Magnetic moments of Mn3Pd5Ni6As7 (P-6)

The starting structure is that of Li5Ni9P7 (P-6), with the Ni on one of its sites replaced by Mn, Li replaced by Pd, and P replaced by As.

VASP relaxed the atoms and the lattice in PBE, with PBE PAW potentials (Mn_pv, Ni_pv, As, Pd), a 520 eV cutoff, Gaussian smearing of 0.1 eV and 3×3×7 k-points along the computed cell's own vectors. The spins are collinear and spin–orbit coupling is left out, so no moment has an orbital part. An atom's moment is the part within a sphere round it, so the atoms' moments needn't add up to the cell's. In a test, such moments on V to Ni lay typically 0.2 to 0.4 μB from measured ordered moments. In a test, a search of spin orders like the one below ended with antiparallel spins for three in four known antiferromagnets, and with parallel ones for seven in eight ferromagnets.

Computing times, on virtual CPUs of a shared Intel Xeon server
Method | k-points | Work | Runs | Total CPU time
PBE (VASP) | 3×3×7 | 1 cell of 21 atoms, relaxed | 5 | 2.3 h
A total includes any relaxation, mostly from another method's geometry, and further runs for band edges, spin states, other properties or references, whose cells and meshes can differ.

The PBE formation energy is against the pure elements, each relaxed by the same method, and has no fitted corrections. In a test on known compounds, such values lay typically 0.05 eV per atom from measured enthalpies, and over 0.18 in one case of ten. It doesn't show whether the crystal is stable against other compounds.

Net spin moment of the 21-atom cell: PBE gives 5.16 μB
Formation energy: PBE gives −0.248 eV/atom
Volume: PBE gives 14.07 Å³ per atom

In PBE the state given has antiparallel spins that don't cancel, and no gap or one of under 0.1 eV. Its spins started with sizes of 4 μB on Mn and 1.5 μB on Ni. The crystal was first relaxed from a start with parallel spins, and one other pattern of signs was then tried at that geometry. The first state is the one given. The other had antiparallel spins that don't cancel, with a net moment of 1.72 μB for this cell, and lay within 1 meV per atom of Mn of it, above or below. So small a difference leaves the true order open. The relaxation kept the symmetry of the atoms and their starting spins. Any distortions of under 0.02 Å were then averaged out.

The crystal is hexagonal, P-6 (No. 174), with a = 9.708 Å, c = 3.619 Å. These and the sites are of the conventional cell, and the computed one has 21 atoms.

Element | Site | Position | Spin moment in PBE (μB)
Mn | 3j | 0.1036, 0.3951, 0 | 2.24
Ni | 3j | 0.3864, 0.2168, 0 | −0.11
Ni | 3k | 0.2250, 0.2694, 1/2 | −0.15
As | 3k | 0.2444, 0.0377, 1/2 | −0.07
As | 1e | 2/3, 1/3, 0 | −0.03
As | 3j | 0.0904, 0.6307, 0 | −0.09
Pd | 3k | 0.5389, 0.1071, 1/2 | −0.05
Pd | 1a | 0, 0, 0 | −0.08
Pd | 1d | 1/3, 2/3, 1/2 | −0.07